Trigonal PtNbMoS6 from first principles

This crystal was modelled from PtSnMoSe6 (P3m1; itself made from PtSe2 by substitution) by replacing Se by S, then replacing Sn by Nb.

Method
The geometry is from r2SCAN+rVV10 (VASP, 450 eV cutoff) under symmetry constraints. Single-point runs followed with the hybrid HSE06 (VASP).

Computing times, on virtual CPUs of a shared Intel Xeon server
Method | k-points | One run
r2SCAN+rVV10 (VASP) | 11×11×2 | 3.5 min on 2 CPUs
HSE06 (VASP) | 10×10×2 | 13 min on 16 CPUs
One run is the wall time to compute the 9-atom cell from scratch, at fixed geometry with those k-points, plus any analysis of its bands, orbitals and charges, which differs between methods. HSE06 (VASP) takes its exact exchange from every second k-point along each axis.

A machine-learned potential finds that this structure, once disturbed, distorts and gains at least 37 meV per atom. The formation energy's elemental references include the S8 molecule. HSE06 tends to make a metal's bands too wide and its moments too large, so a GGA is often nearer to measurement. The density of states is a broadened average over interpolated bands, and can be 20% or more from the value at the Fermi level itself.

Structure
{"space_group": "P3m1 (No. 156)", "abc_angstrom": [3.397, 3.397, 17.066], "angles": [90, 90, 120], "sites": [["S", "1c", 0.6667, 0.3333, 0.2429], ["S", "1b", 0.3333, 0.6667, 0.0742], ["S", "1c", 0.6667, 0.3333, 0.5856], ["S", "1b", 0.3333, 0.6667, 0.4207], ["S", "1c", 0.6667, 0.3333, 0.9199], ["S", "1b", 0.3333, 0.6667, 0.7566], ["Mo", "1a", 0, 0, 0.6712], ["Nb", "1a", 0, 0, 0.3318], ["Pt", "1a", 0, 0, 0.997]]}

Properties
Method | Formation energy (eV/atom) | Volume per atom (Å³) | Density of states at E_F (states/eV per atom)
r2SCAN+rVV10 | −0.810 | 18.95 | 0.35
HSE06 | n/a | n/a | 0.23

It has no band gap in r2SCAN+rVV10, and the states at the Fermi level are mainly Nb d, Mo d and S p. It has none in HSE06 either.